Relaxed structures: Mg2ScWS3O3

In Mg2ScWS3O3, every Mg atom was replaced by Be, Ca or Sr. Each began in the structure of Mg2ScWS3O3, and the atoms and the lattice relaxed within its symmetry.

Mg2ScWS3O3 (P1), relaxed in OFR2 (VASP):
10
Lattice="5.6314 0.2755 0.0945 3.0257 5.3874 0.0138 2.9237 1.8849 5.3037" pbc="T T T"
Mg 3.085 5.178 0.254
Sc 3.314 2.132 1.15
S 6.498 1.895 1.846
O 3.797 3.988 1.796
O 7.025 5.691 1.809
Mg 5.735 4.243 2.413
W 8.453 5.677 3.353
S 7.546 3.7 4.282
O 7.619 6.85 4.363
S 4.789 5.179 4.533

Mg2ScWS3O3 (P1), relaxed in WC (SIESTA):
10
Lattice="5.6973 0.2848 0.0884 3.0689 5.4122 0.0087 2.9552 1.8944 5.2868" pbc="T T T"
Mg 3.13 5.204 0.22
Sc 3.342 2.137 1.162
O 3.821 3.992 1.794
O 7.136 5.742 1.802
S 6.607 1.882 1.85
Mg 5.799 4.273 2.347
W 8.569 5.705 3.347
S 7.608 3.755 4.263
O 7.741 6.91 4.335
S 4.822 5.18 4.539

Be2ScWS3O3 (P1), relaxed in PBEsol (our DFT code):
10
Lattice="5.434 0.127 -0.0918 2.7968 4.8076 -0.5999 2.624 1.1257 4.8594" pbc="T T T"
Be 3.367 4.406 -0.327
Sc 3.064 1.434 0.578
O 3.578 3.514 1.041
O 6.195 4.66 1.295
S 5.735 1.564 1.371
Be 5.061 3.63 1.722
W 7.843 4.618 2.433
S 7.365 2.665 3.414
S 4.554 4.219 3.694
O 7.347 5.858 3.732

Be2ScWS3O3 (P1), relaxed in r2SCAN+D3(BJ)-ATM (our DFT code):
10
Lattice="5.4546 0.1173 -0.0912 2.7979 4.8292 -0.6217 2.6335 1.1079 4.8916" pbc="T T T"
Be 3.388 4.4 -0.307
Sc 3.111 1.427 0.558
O 3.592 3.525 1.054
O 6.2 4.667 1.292
S 5.712 1.539 1.356
Be 5.066 3.654 1.733
W 7.844 4.632 2.435
S 7.404 2.664 3.383
S 4.574 4.233 3.71
O 7.362 5.837 3.757

Be2ScWS3O3 (P1), relaxed in HSE06 (our DFT code):
10
Lattice="5.4583 0.1117 -0.0948 2.7954 4.8257 -0.6177 2.6309 1.1122 4.8991" pbc="T T T"
Be 3.379 4.393 -0.298
Sc 3.139 1.424 0.548
O 3.585 3.526 1.071
O 6.194 4.675 1.292
S 5.71 1.526 1.351
Be 5.064 3.672 1.744
W 7.836 4.64 2.446
S 7.396 2.656 3.376
S 4.574 4.224 3.721
O 7.362 5.816 3.765

Ca2ScWS3O3 (P1), relaxed in PBEsol (our DFT code):
10
Lattice="6.202 0.4814 0.0373 3.5109 5.797 -0.2827 3.2459 1.823 4.8424" pbc="T T T"
Sc 3.532 2.33 0.959
Ca 6.424 4.665 1.449
O 8.052 6.518 1.441
O 4.026 4.185 1.486
S 7.392 1.876 1.858
W 9.55 6.126 2.756
S 8.331 4.282 3.784
S 5.233 5.062 4.086
O 8.964 7.206 4.076
Ca 6.728 7.324 4.406

Ca2ScWS3O3 (P1), relaxed in r2SCAN+D3(BJ)-ATM (our DFT code):
10
Lattice="6.2697 0.4529 0.0469 3.5283 5.7243 -0.2934 3.2837 1.7794 4.8816" pbc="T T T"
Sc 3.537 2.256 0.945
O 4.017 4.116 1.492
Ca 6.472 4.553 1.455
O 8.083 6.425 1.514
S 7.44 1.837 1.855
W 9.63 6.026 2.784
S 8.422 4.201 3.863
S 5.294 4.985 4.066
O 9.114 7.127 4.111
Ca 6.849 7.206 4.416

Ca2ScWS3O3 (P1), relaxed in HSE06 (our DFT code):
10
Lattice="6.2398 0.4889 0.0343 3.537 5.8251 -0.2431 3.2607 1.8752 4.9375" pbc="T T T"
Sc 3.575 2.36 0.998
Ca 6.475 4.705 1.533
O 8.112 6.57 1.498
O 4.044 4.21 1.571
S 7.45 1.874 1.868
W 9.602 6.174 2.851
S 8.366 4.348 3.883
O 9 7.271 4.108
S 5.257 5.154 4.207
Ca 6.769 7.419 4.573

Sr2ScWS3O3 (Cm), relaxed in PBEsol (our DFT code):
{"group": "Cm", "cell": {"a": 8.921, "b": 7.809, "c": 6.682, "beta": 131.39}, "sites": [["O", "2a", 0.0011, 0, 0.5133], ["O", "4b", 0.2591, 0.2627, 0.5081], ["S", "2a", 0.0085, 0.5, 0.0627], ["S", "2a", 0.0475, 0, 0.0359], ["S", "2a", 0.0729, 0.5, 0.6409], ["Sc", "2a", 0.2582, 0, 0.5707], ["Sr", "4b", 0.3347, 0.2604, 0.172], ["W", "2a", 0.298, 0.5, 0.5639]]}

Sr2ScWS3O3 (Cm), relaxed in OFR2 (VASP):
{"group": "Cm", "cell": {"a": 8.955, "b": 7.837, "c": 6.699, "beta": 131.41}, "sites": [["O", "2a", 0.001, 0, 0.5112], ["O", "4b", 0.2604, 0.2624, 0.5099], ["S", "2a", 0.0071, 0.5, 0.0627], ["S", "2a", 0.0486, 0, 0.0365], ["S", "2a", 0.0742, 0.5, 0.6429], ["Sc", "2a", 0.2579, 0, 0.5709], ["Sr", "4b", 0.3331, 0.2609, 0.1695], ["W", "2a", 0.2979, 0.5, 0.5647]]}

Sr2ScWS3O3 (Cm), relaxed in r2SCAN+D3(BJ)-ATM (our DFT code):
{"group": "Cm", "cell": {"a": 8.965, "b": 7.822, "c": 6.729, "beta": 131.31}, "sites": [["O", "2a", 0.4136, 0, 0.4885], ["O", "4b", 0.1545, 0.2636, 0.4907], ["S", "2a", 0.3412, 0.5, 0.3594], ["S", "2a", 0.3667, 0, 0.9654], ["S", "2a", 0.4075, 0.5, 0.9378], ["Sc", "2a", 0.1552, 0, 0.4266], ["Sr", "4b", 0.0806, 0.2614, 0.8297], ["W", "2a", 0.1154, 0.5, 0.4338]]}

Sr2ScWS3O3 (Cm), relaxed in HSE06 (our DFT code):
{"group": "Cm", "cell": {"a": 8.961, "b": 7.828, "c": 6.742, "beta": 131.16}, "sites": [["O", "2a", 0.414, 0, 0.4902], ["O", "4b", 0.1537, 0.2646, 0.4888], ["S", "2a", 0.3428, 0.5, 0.3623], ["S", "2a", 0.3679, 0, 0.9675], ["S", "2a", 0.4056, 0.5, 0.9367], ["Sc", "2a", 0.1555, 0, 0.4259], ["Sr", "4b", 0.0802, 0.2606, 0.8284], ["W", "2a", 0.1162, 0.5, 0.4353]]}

Sr2ScWS3O3 (Cm), relaxed in WC (SIESTA):
{"group": "Cm", "cell": {"a": 8.945, "b": 7.841, "c": 6.695, "beta": 131.45}, "sites": [["O", "2a", 0.413, 0, 0.4862], ["O", "4b", 0.1545, 0.2618, 0.4904], ["S", "2a", 0.3414, 0.5, 0.3591], ["S", "2a", 0.3661, 0, 0.9635], ["S", "2a", 0.4062, 0.5, 0.937], ["Sc", "2a", 0.1561, 0, 0.4283], ["Sr", "4b", 0.0809, 0.2607, 0.8312], ["W", "2a", 0.1163, 0.5, 0.4351]]}
